Relaxed structures: Ga5AlN4P2

In Ga5AlN4P2, one N atom in 12 (next to 1 Al and 3 Ga) was replaced by C, S or Ge. All runs used one cell of 36 atoms, in which the atoms and the lattice relaxed.

Ga5AlN4P2 (P3), relaxed in r2SCAN:
{"group": "P3", "cell": {"a": 5.874, "c": 5.57}, "sites": [["Al", "1c", "2/3", "1/3", 0.5539], ["Ga", "1a", 0, 0, 0.541], ["Ga", "1b", "1/3", "2/3", 0.4818], ["Ga", "3d", 0.0366, 0.6643, 0.975], ["N", "1b", "1/3", "2/3", 0.1208], ["N", "3d", 0.0055, 0.6581, 0.6224], ["P", "1a", 0, 0, 0.1259], ["P", "1c", "2/3", "1/3", 0.1344]]}

Ga5AlN4P2 (P3), relaxed in PBEsol:
{"group": "P3", "cell": {"a": 5.868, "c": 5.563}, "sites": [["Al", "1c", "2/3", "1/3", 0.5559], ["Ga", "1a", 0, 0, 0.542], ["Ga", "1b", "1/3", "2/3", 0.4812], ["Ga", "3d", 0.037, 0.6645, 0.9745], ["N", "1b", "1/3", "2/3", 0.1214], ["N", "3d", 0.0064, 0.6591, 0.6217], ["P", "1a", 0, 0, 0.1264], ["P", "1c", "2/3", "1/3", 0.1347]]}

C substituting for N (next to 1 Al and 3 Ga) in Ga5AlN4P2 (P3), 1 in 12, relaxed in r2SCAN:
36
Lattice="5.848 -0.001 5.6213 -2.9282 5.0775 5.6247 -2.9262 -5.076 5.6245" pbc="T T T"
N -1.045 -1.741 2.12
C 2.007 -0.041 2.122
N -0.995 1.769 2.122
Ga 0.041 -0.002 2.576
P -0.023 0 4.908
Ga -1.192 -1.713 5.79
Ga 2.06 -0.185 5.778
Ga -0.876 1.895 5.792
N 1.946 -3.3 7.741
N -1.027 -1.718 7.746
N -3.841 -0.026 7.736
N 2.012 -0.025 7.745
N -0.982 1.732 7.743
N 1.908 3.326 7.742
Al 0.001 -3.372 8.144
Al -2.925 1.697 8.12
Al 2.927 1.695 8.127
Ga -0.011 0.006 8.195
Ga -2.927 -1.7 8.525
Ga 2.931 -1.694 8.524
Ga -0.026 3.418 8.53
P 0.001 -3.377 10.495
N -2.923 -1.702 10.538
P -0.011 -0.002 10.524
P -2.939 1.692 10.451
P 2.922 1.697 10.48
N 2.92 -1.694 10.569
N -0.003 3.376 10.593
Ga 2.054 -3.196 11.417
Ga -1.203 -1.702 11.416
Ga -3.776 -0.196 11.423
Ga 2.064 -0.181 11.4
Ga -0.892 1.887 11.409
Ga 1.731 3.383 11.413
Ga -0.02 -0.005 13.811
P -0.003 0.007 16.119

C substituting for N (next to 1 Al and 3 Ga) in Ga5AlN4P2 (P3), 1 in 12, relaxed in PBEsol:
36
Lattice="5.8401 -0.0021 5.6151 -2.9247 5.0693 5.6181 -2.9218 -5.0684 5.6188" pbc="T T T"
N -1.046 -1.732 2.122
C 2 -0.046 2.124
N -0.988 1.764 2.124
Ga 0.038 -0.002 2.567
P -0.025 0 4.898
Ga -1.191 -1.712 5.787
Ga 2.055 -0.188 5.773
Ga -0.873 1.894 5.79
N 1.948 -3.297 7.737
N -1.029 -1.712 7.742
N -3.838 -0.031 7.732
N 2.006 -0.031 7.74
N -0.975 1.732 7.74
N 1.9 3.325 7.739
Al 0.001 -3.369 8.126
Al -2.921 1.696 8.1
Al 2.922 1.691 8.107
Ga -0.01 0.005 8.179
Ga -2.923 -1.698 8.521
Ga 2.927 -1.693 8.52
Ga -0.026 3.412 8.528
P -2.936 1.686 10.436
P 0.002 -3.372 10.482
N -2.919 -1.7 10.524
P -0.01 -0.003 10.508
P 2.917 1.693 10.465
N 2.917 -1.694 10.554
N -0.003 3.37 10.576
Ga 2.054 -3.193 11.408
Ga -1.205 -1.699 11.408
Ga -3.768 -0.2 11.414
Ga 2.062 -0.186 11.391
Ga -0.89 1.885 11.399
Ga 1.726 3.38 11.403
Ga -0.02 -0.005 13.791
P 0.001 0.005 16.097

S substituting for N (next to 1 Al and 3 Ga) in Ga5AlN4P2 (P3), 1 in 12, relaxed in r2SCAN:
36
Lattice="5.968 -0.0036 5.6089 -2.9853 5.1731 5.607 -2.9815 -5.1737 5.6095" pbc="T T T"
N -1.093 -1.79 2.125
S 2.041 -0.037 2.122
N -1.059 1.813 2.11
Ga -0.345 0.006 2.648
P 0 -0.003 4.936
Ga 2.136 -0.213 5.726
Ga -1.225 -1.728 5.757
Ga -0.884 1.923 5.755
N 1.995 -3.28 7.739
N -1.041 -1.708 7.725
N -3.869 -0.028 7.74
N 2.083 -0.02 7.709
N -0.996 1.759 7.732
N 1.922 3.317 7.728
Al -2.973 1.722 8.103
Al 2.969 1.711 8.106
Al 0.148 -3.137 8.195
Ga 0.009 0.013 8.189
Ga -2.967 -1.738 8.466
Ga 2.978 -1.704 8.516
Ga 0.141 3.166 8.611
P -2.957 1.782 10.441
P 0.008 -3.443 10.491
N -2.961 -1.771 10.49
P 2.995 1.709 10.483
N 2.987 -1.723 10.573
P 0.002 -0.014 10.558
N 0.027 3.4 10.58
Ga -3.861 -0.191 11.012
Ga 2.097 -3.243 11.358
Ga -1.231 -1.754 11.37
Ga 2.121 -0.192 11.381
Ga -0.89 1.907 11.392
Ga 1.785 3.414 11.377
Ga -0.002 -0.003 13.741
P -0.064 -0.001 16.078

S substituting for N (next to 1 Al and 3 Ga) in Ga5AlN4P2 (P3), 1 in 12, relaxed in PBEsol:
36
Lattice="5.9606 -0.0038 5.6005 -2.9798 5.1636 5.5965 -2.9769 -5.166 5.6004" pbc="T T T"
N -1.095 -1.786 2.128
S 2.032 -0.039 2.127
N -1.053 1.817 2.109
Ga -0.347 0.009 2.64
P 0.003 -0.003 4.926
Ga -1.227 -1.723 5.749
Ga 2.134 -0.22 5.718
Ga -0.879 1.922 5.747
N 2.009 -3.297 7.732
N -1.046 -1.699 7.714
N -3.881 -0.031 7.732
N 2.074 -0.029 7.698
N -0.987 1.756 7.721
N 1.927 3.333 7.717
Al -2.97 1.719 8.079
Al 2.966 1.71 8.079
Al 0.15 -3.135 8.17
Ga 0.013 0.012 8.162
Ga -2.966 -1.735 8.454
Ga 2.976 -1.704 8.508
Ga 0.146 3.161 8.601
P -2.947 1.783 10.424
P 0.008 -3.442 10.473
N -2.955 -1.769 10.47
P 0.006 -0.019 10.525
P 2.994 1.702 10.461
N 2.983 -1.72 10.55
N 0.032 3.389 10.563
Ga -3.853 -0.19 10.999
Ga 2.096 -3.236 11.343
Ga -1.229 -1.748 11.35
Ga 2.116 -0.195 11.364
Ga -0.88 1.897 11.374
Ga 1.786 3.404 11.364
Ga -0.001 -0.005 13.724
P -0.064 -0.003 16.056

Ge substituting for N (next to 1 Al and 3 Ga) in Ga5AlN4P2 (P3), 1 in 12, spin-polarized, relaxed in r2SCAN:
36
Lattice="5.9309 -0.0349 5.5833 -3.0152 5.1456 5.6038 -3.0108 -5.2078 5.6631" pbc="T T T"
N -1.121 1.822 2.103
N -1.146 -1.801 2.164
Ge 1.971 -0.034 2.161
Ga -0.315 0.002 2.654
P -0.079 -0.022 4.968
Ga 2.067 -0.277 5.722
Ga -1.267 -1.759 5.78
Ga -0.913 1.919 5.77
N -1.08 -1.709 7.747
N 2.009 -0.065 7.717
N -1.026 1.683 7.739
N 1.927 3.293 7.699
N 1.987 -3.354 7.762
N -3.953 -0.071 7.772
Al -3.015 1.702 8.11
Al 2.916 1.681 8.106
Al 0.114 -3.165 8.157
Ga -0.06 -0.008 8.184
Ga -3.02 -1.807 8.495
Ga 2.943 -1.766 8.526
Ga 0.043 3.2 8.601
P -2.984 1.771 10.424
P -0.067 -3.56 10.478
N -2.997 -1.846 10.49
P -0.064 -0.098 10.547
P 2.924 1.65 10.492
N 2.901 -1.801 10.582
N -0.018 3.321 10.625
Ga -3.813 -0.216 11.03
Ga 2.014 -3.329 11.381
Ga -1.273 -1.844 11.391
Ga 2.044 -0.26 11.381
Ga -0.922 1.827 11.405
Ga 1.725 3.362 11.394
Ga -0.089 -0.108 13.817
P -0.1 -0.103 16.145

Ge substituting for N (next to 1 Al and 3 Ga) in Ga5AlN4P2 (P3), 1 in 12, spin-polarized, relaxed in PBEsol (doubtful):
36
Lattice="5.9115 -0.0435 5.5621 -3.0234 5.1365 5.5938 -3.0135 -5.2062 5.6629" pbc="T T T"
N -1.128 1.826 2.094
N -1.148 -1.791 2.172
Ge 1.957 -0.033 2.162
Ga -0.333 0.015 2.651
P -0.097 -0.023 4.961
Ga 2.046 -0.301 5.707
Ga -1.281 -1.764 5.772
Ga -0.921 1.926 5.763
N -1.1 -1.704 7.734
N 1.985 -0.081 7.699
N -1.034 1.682 7.728
N 1.904 3.292 7.683
N 1.979 -3.369 7.753
N -3.964 -0.075 7.768
Al 0.098 -3.159 8.125
Al -3.022 1.7 8.088
Al 2.889 1.671 8.071
Ga -0.073 -0.012 8.156
Ga -3.031 -1.804 8.484
Ga 2.921 -1.772 8.512
Ga 0.029 3.189 8.588
P -0.094 -3.587 10.446
P -2.997 1.766 10.404
N -3.005 -1.858 10.465
P -0.084 -0.119 10.517
P 2.897 1.632 10.463
N 2.869 -1.815 10.552
N -0.035 3.299 10.602
Ga -3.79 -0.227 11.048
Ga 1.992 -3.346 11.353
Ga -1.287 -1.862 11.374
Ga 2.018 -0.275 11.359
Ga -0.935 1.805 11.387
Ga 1.705 3.35 11.372
Ga -0.112 -0.117 13.796
P -0.106 -0.125 16.133
